Relaxed structures: Zr3TiN4

One point defect at a time was put into Zr3TiN4: N vacancy (next to 1 Ti and 5 Zr); N vacancy (next to 2 Ti and 4 Zr); N interstitial. The perfect cell has 32 atoms. Its lattice was held, and the atoms relaxed.

Zr3TiN4 (Cmmm), relaxed in r2SCAN:
{"group": "Cmmm", "cell": {"a": 6.37, "b": 9.013, "c": 3.194}, "sites": [["N", "4h", 0.2398, 0, 0.5], ["N", "4i", 0, 0.2448, 0], ["Ti", "2a", 0, 0, 0], ["Zr", "2b", 0, 0.5, 0], ["Zr", "4f", 0.25, 0.25, 0.5]]}

Zr3TiN4 (Cmmm), relaxed in r2SCAN+SOC:
{"group": "Cmmm", "cell": {"a": 6.37, "b": 9.012, "c": 3.195}, "sites": [["N", "4h", 0.2398, 0, 0.5], ["N", "4i", 0, 0.2448, 0], ["Ti", "2a", 0, 0, 0], ["Zr", "2b", 0, 0.5, 0], ["Zr", "4f", 0.25, 0.25, 0.5]]}

A neutral N vacancy (next to 1 Ti and 5 Zr) in Zr3TiN4 (Cmmm), 32-atom cell, relaxed in r2SCAN:
{"group": "Fmm2", "cell": {"a": 6.389, "b": 12.74, "c": 18.027}, "sites": [["N", "4a", 0, 0, 0.1214], ["N", "4a", 0, 0, 0.624], ["N", "4a", 0, 0, 0.8781], ["N", "8c", 0, 0.2498, 0.8713], ["N", "8c", 0, 0.2499, 0.6271], ["N", "16e", 0.2473, 0.1197, 0.5004], ["N", "16e", 0.2497, 0.1308, 0.7493], ["Ti", "4a", 0, 0, 0.506], ["Ti", "4a", 0, 0, 0.9989], ["Ti", "8c", 0, 0.2469, 0.7523], ["Zr", "4a", 0, 0, 0.2483], ["Zr", "4a", 0, 0, 0.7508], ["Zr", "8c", 0, 0.2483, 0.9981], ["Zr", "16e", 0.2453, 0.1267, 0.8748], ["Zr", "16e", 0.2497, 0.1248, 0.1248]]}

A neutral N vacancy (next to 1 Ti and 5 Zr) in Zr3TiN4 (Cmmm), 32-atom cell, relaxed in PBEsol:
{"group": "Fmm2", "cell": {"a": 6.341, "b": 12.65, "c": 17.893}, "sites": [["N", "4a", 0, 0, 0.1212], ["N", "4a", 0, 0, 0.6236], ["N", "4a", 0, 0, 0.878], ["N", "8c", 0, 0.2499, 0.6275], ["N", "8c", 0, 0.25, 0.8715], ["N", "16e", 0.2472, 0.1191, 0.5001], ["N", "16e", 0.2496, 0.1306, 0.2495], ["Ti", "4a", 0, 0, 0.5068], ["Ti", "4a", 0, 0, 0.9994], ["Ti", "8c", 0, 0.2476, 0.7518], ["Zr", "4a", 0, 0, 0.2471], ["Zr", "4a", 0, 0, 0.7504], ["Zr", "8c", 0, 0.2487, 0.9986], ["Zr", "16e", 0.2447, 0.1272, 0.8748], ["Zr", "16e", 0.2498, 0.125, 0.1248]]}

A neutral N vacancy (next to 1 Ti and 5 Zr) in Zr3TiN4 (Cmmm), 32-atom cell, relaxed in r2SCAN+SOC:
{"group": "Fmm2", "cell": {"a": 6.389, "b": 12.741, "c": 18.024}, "sites": [["N", "4a", 0, 0, 0.1219], ["N", "4a", 0, 0, 0.376], ["N", "4a", 0, 0, 0.8786], ["N", "8c", 0, 0.2498, 0.1287], ["N", "8c", 0, 0.2499, 0.3729], ["N", "16e", 0.2473, 0.1197, 0.4996], ["N", "16e", 0.2497, 0.1307, 0.2508], ["Ti", "4a", 0, 0, 0.0011], ["Ti", "4a", 0, 0, 0.494], ["Ti", "8c", 0, 0.247, 0.2477], ["Zr", "4a", 0, 0, 0.2493], ["Zr", "4a", 0, 0, 0.7517], ["Zr", "8c", 0, 0.2483, 0.0019], ["Zr", "16e", 0.2453, 0.1267, 0.1252], ["Zr", "16e", 0.2497, 0.1248, 0.8752]]}

A neutral N vacancy (next to 2 Ti and 4 Zr) in Zr3TiN4 (Cmmm), 32-atom cell, relaxed in r2SCAN:
{"group": "Fmm2", "cell": {"a": 6.389, "b": 18.027, "c": 12.74}, "sites": [["N", "4a", 0, 0, 0.3661], ["N", "4a", 0, 0, 0.631], ["N", "4a", 0, 0, 0.8697], ["N", "8c", 0, 0.2498, 0.6192], ["N", "8c", 0, 0.2498, 0.3795], ["N", "16e", 0.249, 0.1286, 0.4996], ["N", "16e", 0.2493, 0.1223, 0.25], ["Ti", "8b", 0.25, 0.25, 0.0024], ["Ti", "8d", 0.2338, 0, 0.7558], ["Zr", "8b", 0.25, 0.25, 0.2487], ["Zr", "8c", 0, 0.1241, 0.3753], ["Zr", "8c", 0, 0.1245, 0.6249], ["Zr", "8c", 0, 0.1248, 0.8748], ["Zr", "8c", 0, 0.1271, 0.1241], ["Zr", "8d", 0.2451, 0, 0.4974]]}

A neutral N vacancy (next to 2 Ti and 4 Zr) in Zr3TiN4 (Cmmm), 32-atom cell, relaxed in PBEsol:
{"group": "Fmm2", "cell": {"a": 6.341, "b": 17.893, "c": 12.65}, "sites": [["N", "4a", 0, 0, 0.366], ["N", "4a", 0, 0, 0.6309], ["N", "4a", 0, 0, 0.8703], ["N", "8c", 0, 0.2499, 0.6191], ["N", "8c", 0, 0.2499, 0.3802], ["N", "16e", 0.2491, 0.1219, 0.2497], ["N", "16e", 0.2495, 0.1283, 0.4998], ["Ti", "8b", 0.25, 0.25, 0.0018], ["Ti", "8d", 0.2336, 0, 0.7563], ["Zr", "8b", 0.25, 0.25, 0.2493], ["Zr", "8c", 0, 0.1243, 0.3751], ["Zr", "8c", 0, 0.1247, 0.6249], ["Zr", "8c", 0, 0.1249, 0.8748], ["Zr", "8c", 0, 0.1277, 0.1242], ["Zr", "8d", 0.2438, 0, 0.4965]]}

A neutral N vacancy (next to 2 Ti and 4 Zr) in Zr3TiN4 (Cmmm), 32-atom cell, relaxed in r2SCAN+SOC:
{"group": "Fmm2", "cell": {"a": 6.389, "b": 18.024, "c": 12.741}, "sites": [["N", "4a", 0, 0, 0.134], ["N", "4a", 0, 0, 0.6303], ["N", "4a", 0, 0, 0.8689], ["N", "8c", 0, 0.2498, 0.8808], ["N", "8c", 0, 0.2498, 0.1205], ["N", "16e", 0.2491, 0.1286, 0.0004], ["N", "16e", 0.2492, 0.1223, 0.25], ["Ti", "8b", 0.25, 0.25, 0.4976], ["Ti", "8d", 0.2338, 0, 0.7442], ["Zr", "8b", 0.25, 0.25, 0.2513], ["Zr", "8c", 0, 0.1241, 0.1247], ["Zr", "8c", 0, 0.1245, 0.8751], ["Zr", "8c", 0, 0.1248, 0.6252], ["Zr", "8c", 0, 0.1271, 0.3759], ["Zr", "8d", 0.2451, 0, 0.0027]]}

A neutral N interstitial in Zr3TiN4 (Cmmm), 32-atom cell, relaxed in r2SCAN:
{"group": "Fmm2", "cell": {"a": 6.389, "b": 18.027, "c": 12.74}, "sites": [["N", "4a", 0, 0, 0.3661], ["N", "4a", 0, 0, 0.6421], ["N", "4a", 0, 0, 0.889], ["N", "8c", 0, 0.2471, 0.1313], ["N", "8c", 0, 0.2498, 0.391], ["N", "8d", 0.107, 0, 0.1441], ["N", "16e", 0.2454, 0.1241, 0.7615], ["N", "16e", 0.2479, 0.1287, 0.5113], ["Ti", "8b", 0.25, 0.25, 0.0122], ["Ti", "8d", 0.2236, 0, 0.7714], ["Zr", "8b", 0.25, 0.25, 0.2605], ["Zr", "8c", 0, 0.1202, 0.1357], ["Zr", "8c", 0, 0.1256, 0.6358], ["Zr", "8c", 0, 0.1256, 0.3837], ["Zr", "8c", 0, 0.1268, 0.8891], ["Zr", "8d", 0.2342, 0, 0.5009]]}

A neutral N interstitial in Zr3TiN4 (Cmmm), 32-atom cell, relaxed in PBEsol:
{"group": "Fmm2", "cell": {"a": 6.341, "b": 17.893, "c": 12.65}, "sites": [["N", "4a", 0, 0, 0.3662], ["N", "4a", 0, 0, 0.6418], ["N", "4a", 0, 0, 0.8892], ["N", "8c", 0, 0.2471, 0.1308], ["N", "8c", 0, 0.2498, 0.3914], ["N", "8d", 0.1069, 0, 0.1445], ["N", "16e", 0.2456, 0.1237, 0.7615], ["N", "16e", 0.2474, 0.1287, 0.5111], ["Ti", "8b", 0.25, 0.25, 0.0121], ["Ti", "8d", 0.2226, 0, 0.7716], ["Zr", "8b", 0.25, 0.25, 0.2605], ["Zr", "8c", 0, 0.1205, 0.1356], ["Zr", "8c", 0, 0.1257, 0.3836], ["Zr", "8c", 0, 0.1257, 0.636], ["Zr", "8c", 0, 0.1267, 0.8889], ["Zr", "8d", 0.2347, 0, 0.5009]]}

A neutral N interstitial in Zr3TiN4 (Cmmm), 32-atom cell, relaxed in r2SCAN+SOC:
{"group": "Fmm2", "cell": {"a": 6.389, "b": 18.024, "c": 12.741}, "sites": [["N", "4a", 0, 0, 0.149], ["N", "4a", 0, 0, 0.6262], ["N", "4a", 0, 0, 0.8731], ["N", "8c", 0, 0.2471, 0.3838], ["N", "8c", 0, 0.2498, 0.1241], ["N", "8d", 0.107, 0, 0.3711], ["N", "16e", 0.2453, 0.1241, 0.7536], ["N", "16e", 0.2479, 0.1287, 0.0038], ["Ti", "8b", 0.25, 0.25, 0.0031], ["Ti", "8d", 0.2236, 0, 0.7438], ["Zr", "8b", 0.25, 0.25, 0.2545], ["Zr", "8c", 0, 0.1202, 0.3794], ["Zr", "8c", 0, 0.1255, 0.8794], ["Zr", "8c", 0, 0.1256, 0.1315], ["Zr", "8c", 0, 0.1268, 0.626], ["Zr", "8d", 0.2342, 0, 0.0143]]}
